Relaxed structures: SrHfO3

Films of SrHfO3 with (100) faces were cut to different thicknesses. Each has the bulk's composition, and bare surfaces. The in-plane lattice was held at the bulk's, and all atoms relaxed.

SrHfO3 (I4/mcm), relaxed in PBEsol (VASP):
{"group": "I4/mcm", "cell": {"a": 5.708, "c": 8.25}, "sites": [["Hf", "4c", 0, 0, 0], ["O", "4a", 0, 0, 0.25], ["O", "8h", 0.1951, 0.3049, 0], ["Sr", "4b", 0, 0.5, 0.25]]}

The (100) surface of SrHfO3 (I4/mcm), 5.7 Å film, relaxed in PBEsol (VASP):
20
Lattice="5.7075 0 0 0 8.2501 0 0 0 18.0807" pbc="T T F"
O 1.344 0 6.696
O 4.364 4.125 6.696
Sr 0 2.063 7.242
Sr 0 6.188 7.242
Hf 2.664 0 8.082
Hf 3.043 4.125 8.082
O 4.702 0 8.17
O 2.854 2.063 8.203
O 1.006 4.125 8.17
O 2.854 6.188 8.203
O 1.848 0 9.91
O 0 2.063 9.878
O 3.86 4.125 9.91
O 0 6.188 9.878
Hf 5.518 0 9.999
Hf 0.19 4.125 9.999
Sr 2.854 2.063 10.838
Sr 2.854 6.188 10.838
O 4.197 0 11.385
O 1.51 4.125 11.385

The (100) surface of SrHfO3 (I4/mcm), 8.6 Å film, relaxed in PBEsol (VASP):
30
Lattice="5.7075 0 0 0 8.2501 0 0 0 20.9345" pbc="T T F"
O 1.07 0 6.655
O 4.637 4.125 6.655
Sr 0 2.063 7.542
Sr 0 6.188 7.542
Hf 2.672 0 7.718
O 2.854 2.063 7.69
Hf 3.035 4.125 7.718
O 2.854 6.188 7.69
O 4.619 0 8.681
O 1.088 4.125 8.681
O 1.784 0 9.449
O 3.924 4.125 9.449
Hf 0 0 10.467
O 0 2.063 10.467
Sr 2.854 2.063 10.467
Hf 0 4.125 10.467
O 0 6.188 10.467
Sr 2.854 6.188 10.467
O 3.924 0 11.485
O 1.784 4.125 11.485
O 1.088 0 12.253
O 4.619 4.125 12.253
Hf 3.035 0 13.216
O 2.854 2.063 13.244
Hf 2.672 4.125 13.216
O 2.854 6.188 13.244
Sr 0 2.063 13.392
Sr 0 6.188 13.392
O 4.637 0 14.28
O 1.07 4.125 14.28

The (100) surface of SrHfO3 (I4/mcm), 11.4 Å film, relaxed in PBEsol (VASP):
40
Lattice="5.7075 0 0 0 8.2501 0 0 0 23.7883" pbc="T T F"
O 1.064 0 6.652
O 4.643 4.125 6.652
Sr 0 2.063 7.515
Sr 0 6.188 7.515
Hf 2.651 0 7.741
O 2.854 2.063 7.701
Hf 3.056 4.125 7.741
O 2.854 6.188 7.701
O 4.611 0 8.661
O 1.097 4.125 8.661
O 1.766 0 9.468
O 3.941 4.125 9.468
Hf 5.631 0 10.437
Hf 0.076 4.125 10.437
O 0 2.063 10.476
Sr 2.854 2.063 10.528
O 0 6.188 10.476
Sr 2.854 6.188 10.528
O 3.949 0 11.59
O 1.758 4.125 11.59
O 1.095 0 12.198
O 4.612 4.125 12.198
Sr 0 2.063 13.26
O 2.854 2.063 13.312
Sr 0 6.188 13.26
O 2.854 6.188 13.312
Hf 2.778 0 13.352
Hf 2.93 4.125 13.352
O 4.62 0 14.32
O 1.087 4.125 14.32
O 1.757 0 15.128
O 3.951 4.125 15.128
Hf 5.505 0 16.047
Hf 0.202 4.125 16.047
O 0 2.063 16.088
O 0 6.188 16.088
Sr 2.854 2.063 16.273
Sr 2.854 6.188 16.273
O 3.918 0 17.136
O 1.789 4.125 17.136
